Relaxed structures: TiPd3

Films of TiPd3 with (311) faces were cut to different thicknesses. Each has the bulk's composition, and bare surfaces. The in-plane lattice was held at the bulk's, and all atoms relaxed.

The (311) surface of TiPd3 (Pm-3m), 3.5 Å film, relaxed in r2SCAN (VASP):
12
Lattice="5.5124 0 0 -2.7562 9.1412 0 0 0 15.3312" pbc="T T F"
Pd 1.38 2.201 6.394
Pd 4.133 2.201 6.394
Pd 2.756 6.509 6.662
Ti 0 6.655 7.012
Pd 0 4.155 7.666
Ti 2.756 4.155 7.666
Pd -1.378 8.726 7.666
Pd 1.378 8.726 7.666
Ti 0 1.656 8.32
Pd 2.756 1.801 8.669
Pd -1.38 6.109 8.938
Pd 1.38 6.109 8.938

The (311) surface of TiPd3 (Pm-3m), 3.5 Å film, relaxed in PBEsol (Quantum ESPRESSO):
12
Lattice="5.4735 0 0 -2.7368 9.0768 0 0 0 15.3312" pbc="T T F"
Pd 1.37 2.174 6.422
Pd 4.103 2.174 6.422
Pd 2.737 6.468 6.654
Ti 0 6.617 6.989
Pd 0 4.126 7.666
Ti 2.737 4.126 7.666
Pd -1.368 8.664 7.666
Pd 1.368 8.664 7.666
Ti 0 1.635 8.342
Pd 2.737 1.783 8.678
Pd -1.37 6.077 8.909
Pd 1.37 6.077 8.909

The (311) surface of TiPd3 (Pm-3m), 4.7 Å film, relaxed in r2SCAN (VASP):
16
Lattice="5.5124 0 0 -2.7562 9.1412 0 0 0 16.4968" pbc="T T F"
Pd 1.377 2.206 6.644
Pd 4.136 2.206 6.644
Pd 2.756 6.281 6.623
Ti 0 6.696 6.857
Pd -1.377 8.672 7.449
Pd 1.377 8.672 7.449
Pd 0 4.409 7.485
Ti 2.756 4.033 7.771
Ti 0 1.784 8.726
Pd 2.756 1.408 9.012
Pd -1.377 6.287 9.048
Pd 1.377 6.287 9.048
Ti 0 8.263 9.64
Pd 1.379 3.611 9.853
Pd 4.133 3.611 9.853
Pd 2.756 8.677 9.874

The (311) surface of TiPd3 (Pm-3m), 4.7 Å film, relaxed in PBEsol (Quantum ESPRESSO):
16
Lattice="5.4735 0 0 -2.7368 9.0768 0 0 0 16.4968" pbc="T T F"
Pd 2.737 6.262 6.636
Pd 1.368 2.186 6.659
Pd 4.105 2.186 6.659
Ti 0 6.651 6.854
Pd 0 4.372 7.49
Pd -1.366 8.616 7.465
Pd 1.366 8.616 7.465
Ti 2.737 4.013 7.77
Ti 0 1.763 8.727
Pd 2.737 1.405 9.007
Pd -1.366 6.237 9.031
Pd 1.366 6.237 9.031
Ti 0 8.202 9.643
Pd 1.369 3.59 9.838
Pd 4.105 3.59 9.838
Pd 2.737 8.591 9.861

The (311) surface of TiPd3 (Pm-3m), 5.8 Å film, relaxed in r2SCAN (VASP):
20
Lattice="5.5124 0 0 -2.7562 9.1412 0 0 0 17.6625" pbc="T T F"
Pd 2.756 6.427 6.528
Pd 1.357 2.222 6.632
Pd 4.155 2.222 6.632
Ti 0 6.767 6.681
Pd 0 4.428 7.313
Pd -1.384 8.72 7.631
Pd 1.384 8.72 7.631
Ti 2.756 4.089 7.782
Ti 0 1.662 8.831
Pd 2.756 1.662 8.831
Pd -1.378 6.233 8.831
Pd 1.378 6.233 8.831
Ti 0 8.377 9.881
Pd 1.372 3.745 10.031
Pd 4.14 3.745 10.031
Pd 2.756 8.037 10.35
Pd 1.357 1.102 11.03
Pd 4.155 1.102 11.03
Ti 2.756 5.699 10.982
Pd 0 6.039 11.135

The (311) surface of TiPd3 (Pm-3m), 5.8 Å film, relaxed in PBEsol (Quantum ESPRESSO):
20
Lattice="5.4735 0 0 -2.7368 9.0768 0 0 0 17.6625" pbc="T T F"
Pd 2.737 6.398 6.547
Pd 1.349 2.194 6.644
Pd 4.124 2.194 6.644
Ti 0 6.714 6.694
Pd 0 4.378 7.352
Pd -1.373 8.657 7.641
Pd 1.373 8.657 7.641
Ti 2.737 4.058 7.783
Ti 0 1.65 8.831
Pd 2.737 1.65 8.831
Pd -1.368 6.189 8.831
Pd 1.368 6.189 8.831
Ti 0 8.319 9.879
Pd 1.364 3.72 10.021
Pd 4.11 3.72 10.021
Pd 2.737 7.999 10.311
Pd 1.349 1.107 11.019
Pd 4.124 1.107 11.019
Ti 2.737 5.664 10.969
Pd 0 5.979 11.116

The (311) surface of TiPd3 (Pm-3m), 7.0 Å film, relaxed in r2SCAN (VASP):
24
Lattice="5.5124 0 0 -2.7562 9.1412 0 0 0 18.8281" pbc="T T F"
Pd 2.756 6.366 6.577
Pd 1.355 2.166 6.652
Pd 4.157 2.166 6.652
Ti 0 6.715 6.745
Pd 0 4.387 7.446
Pd -1.364 8.66 7.524
Pd 1.364 8.66 7.524
Ti 2.756 4.051 7.6
Pd 2.756 1.486 8.896
Ti 0 1.692 8.885
Pd -1.383 6.266 8.957
Pd 1.383 6.266 8.957
Pd 1.383 3.706 9.872
Pd 4.129 3.706 9.872
Ti 0 8.28 9.943
Pd 2.756 8.487 9.932
Ti 2.756 5.921 11.228
Pd 1.364 1.313 11.304
Pd 4.148 1.313 11.304
Pd 0 5.586 11.382
Ti 0 3.257 12.083
Pd -1.355 7.806 12.176
Pd 1.355 7.806 12.176
Pd 2.756 3.607 12.251

The (311) surface of TiPd3 (Pm-3m), 7.0 Å film, relaxed in PBEsol (Quantum ESPRESSO):
24
Lattice="5.4735 0 0 -2.7368 9.0768 0 0 0 18.8281" pbc="T T F"
Pd 2.737 6.34 6.599
Pd 1.348 2.15 6.669
Pd 4.126 2.15 6.669
Ti 0 6.676 6.762
Pd 0 4.35 7.468
Pd -1.356 8.608 7.547
Pd 1.356 8.608 7.547
Ti 2.737 4.028 7.619
Pd 2.737 1.491 8.895
Ti 0 1.672 8.88
Pd -1.371 6.221 8.953
Pd 1.371 6.221 8.953
Pd 1.371 3.681 9.875
Pd 4.102 3.681 9.875
Ti 0 8.23 9.949
Pd 2.737 8.411 9.933
Ti 2.737 5.874 11.209
Pd 1.356 1.294 11.281
Pd 4.118 1.294 11.281
Pd 0 5.552 11.36
Ti 0 3.226 12.066
Pd 2.737 3.562 12.229
Pd -1.348 7.752 12.159
Pd 1.348 7.752 12.159
